Relaxed structures: MgPb3SnS5

Films of MgPb3SnS5 with (11-20) faces were cut to different thicknesses. Each has the bulk's composition, and bare surfaces. The in-plane lattice was held at the bulk's, and all atoms relaxed.

The (11-20) surface of MgPb3SnS5 (R3m), 4.0 Å film, relaxed in r2SCAN (VASP):
20
Lattice="17.0975 0.0103 0 -0.9768 6.9953 0 0 0 15.0213" pbc="T T F"
Pb -0.463 3.304 6.389
Sn 13.624 0.629 6.452
Pb 9.578 5.041 6.489
Pb 2.618 6.135 6.472
S 8.369 0.583 6.695
S 4.669 3.808 6.728
S 11.578 3.05 6.84
S 1.499 1.21 6.863
S 14.503 5.57 6.884
Mg 6.569 2.195 7.356
Mg 6.08 5.692 7.665
S 14.991 2.072 8.137
S 1.01 4.707 8.159
S 11.09 6.548 8.181
S 5.157 0.31 8.294
S 7.881 4.081 8.327
Pb 10.066 1.544 8.533
Pb 3.106 2.638 8.55
Sn 13.136 4.126 8.569
Pb -0.951 6.802 8.633

The (11-20) surface of MgPb3SnS5 (R3m), 4.0 Å film, relaxed in PBEsol (VASP):
20
Lattice="16.8765 0.0003 0 -0.9683 6.934 0 0 0 15.0213" pbc="T T F"
Pb 16.367 3.334 6.449
Sn 13.395 0.756 6.497
Pb 9.432 5.059 6.499
Pb 2.559 6.059 6.505
S 8.322 0.48 6.692
S 4.628 3.721 6.692
S 1.497 1.181 6.803
S 11.456 2.996 6.794
S 14.329 5.518 6.793
Mg 6.48 2.1 7.336
Mg 5.996 5.567 7.685
S 14.813 2.051 8.229
S 1.013 4.648 8.219
S 10.971 6.463 8.227
S 5.112 0.254 8.329
S 7.838 3.947 8.329
Pb 9.916 1.592 8.522
Pb 3.043 2.592 8.516
Sn 12.911 4.223 8.524
Pb 15.882 6.801 8.572

The (11-20) surface of MgPb3SnS5 (R3m), 6.1 Å film, relaxed in r2SCAN (VASP):
30
Lattice="17.0975 0.0103 0 -0.9768 6.9953 0 0 0 17.0425" pbc="T T F"
Pb 9.734 5.128 6.413
Sn 13.844 0.516 6.51
S 1.498 1.242 6.471
Pb -0.257 3.078 6.47
Pb 2.837 5.788 6.454
S 7.821 0.528 6.625
S 11.291 3.176 6.569
S 14.336 5.611 6.603
S 4.894 4.083 6.665
Mg 6.727 2.577 6.862
S 4.805 0.138 8.521
Pb 9.73 1.504 8.521
S 15.147 1.999 8.521
Pb 3.18 2.461 8.521
S 7.999 4.07 8.521
Sn 12.868 4.167 8.521
S 1.1 4.587 8.521
Mg 6.055 5.933 8.521
S 11.222 6.512 8.521
Pb -0.904 6.749 8.521
Mg 6.727 2.577 10.18
S 7.821 0.528 10.417
S 4.894 4.083 10.378
S 14.336 5.611 10.439
Sn 13.844 0.516 10.532
S 11.291 3.176 10.474
S 1.498 1.242 10.572
Pb -0.257 3.078 10.572
Pb 9.734 5.128 10.63
Pb 2.837 5.788 10.589

The (11-20) surface of MgPb3SnS5 (R3m), 6.1 Å film, relaxed in PBEsol (VASP):
30
Lattice="16.8765 0.0003 0 -0.9683 6.934 0 0 0 17.0425" pbc="T T F"
Sn 13.59 0.523 6.532
S 1.453 1.304 6.48
Pb -0.293 3.157 6.514
Pb 9.549 4.945 6.452
Pb 2.882 5.905 6.496
S 7.815 0.374 6.597
S 11.237 3.069 6.607
S 14.146 5.573 6.641
S 4.815 4.065 6.702
Mg 6.491 2.297 6.948
S 4.949 0.421 8.521
Pb 9.639 1.439 8.521
S 14.892 2.047 8.521
Pb 3.077 2.555 8.521
S 7.878 3.846 8.521
Sn 12.725 4.134 8.521
S 1.154 4.738 8.521
Mg 6.042 5.767 8.521
S 10.997 6.39 8.521
Pb -0.929 6.786 8.521
Mg 6.491 2.297 10.095
S 4.815 4.065 10.34
S 7.815 0.374 10.445
S 11.237 3.069 10.435
S 14.146 5.573 10.402
Sn 13.59 0.523 10.51
Pb -0.293 3.157 10.529
Pb 2.882 5.905 10.546
S 1.453 1.304 10.563
Pb 9.549 4.945 10.591

The (11-20) surface of MgPb3SnS5 (R3m), 8.1 Å film, relaxed in r2SCAN (VASP):
40
Lattice="17.0975 0.0103 0 -0.9768 6.9953 0 0 0 19.0638" pbc="T T F"
Sn 13.668 0.581 6.092
Pb -0.336 3.312 6.111
Pb 9.547 4.957 6.182
Pb 2.612 6.184 6.319
S 11.542 3.058 6.398
S 14.481 5.571 6.449
S 8.274 0.549 6.472
S 1.494 1.175 6.531
S 4.773 3.844 6.52
Mg 6.563 2.194 7.187
Mg 6.107 5.674 7.548
S 15.029 2.093 7.768
S 11.08 6.493 7.825
S 1.033 4.728 8.014
Sn 13.039 4.196 8.129
S 5.159 0.317 8.216
S 7.938 4.03 8.201
Pb 10.044 1.555 8.252
Pb 3.135 2.659 8.344
Pb 16.025 6.888 8.306
Pb 2.646 6.157 10.72
Pb 16.514 3.39 10.758
S 4.671 3.814 10.847
Pb 9.556 5.053 10.812
S 8.427 0.533 10.863
Sn 13.528 0.698 10.934
S 1.522 1.23 11.05
S 11.568 2.995 11.239
S 14.541 5.59 11.296
Mg 6.596 2.177 11.515
Mg 6.075 5.692 11.877
S 5.262 0.346 12.544
S 1.005 4.673 12.532
S 14.969 2.073 12.615
S 7.785 4.046 12.592
Pb 3.1 2.686 12.745
S 11.053 6.556 12.666
Pb 10.035 1.459 12.882
Sn 13.18 4.078 12.971
Pb -0.825 6.81 12.953

The (11-20) surface of MgPb3SnS5 (R3m), 8.1 Å film, relaxed in PBEsol (VASP):
40
Lattice="16.8765 0.0003 0 -0.9683 6.934 0 0 0 19.0638" pbc="T T F"
Sn 13.439 0.656 6.334
Pb -0.42 3.334 6.275
Pb 9.433 4.937 6.326
Pb 2.571 6.12 6.387
S 8.194 0.462 6.495
S 1.495 1.186 6.507
S 11.429 3 6.488
S 4.717 3.802 6.519
S 14.303 5.528 6.537
Mg 6.473 2.124 7.187
Mg 6.011 5.588 7.638
S 14.842 2.082 8.037
S 1.037 4.689 8.127
S 10.92 6.408 8.066
S 5.094 0.309 8.292
Pb 9.872 1.561 8.32
Pb 3.09 2.603 8.343
S 7.839 3.918 8.287
Sn 12.87 4.191 8.261
Pb 15.872 6.844 8.351
Pb 16.356 3.377 10.713
Pb 9.388 5.028 10.744
Pb 2.605 6.07 10.721
S 8.323 0.451 10.777
Sn 13.354 0.724 10.802
S 4.61 3.776 10.772
S 1.521 1.222 10.937
S 11.404 2.941 10.998
S 14.358 5.549 11.027
Mg 6.495 2.121 11.426
Mg 5.989 5.591 11.877
S 5.201 0.335 12.545
S 14.788 2.061 12.527
S 7.71 3.929 12.569
S 1.011 4.653 12.557
S 10.945 6.467 12.576
Pb 9.917 1.47 12.738
Pb 3.056 2.653 12.677
Sn 12.955 4.123 12.73
Pb -0.904 6.801 12.788
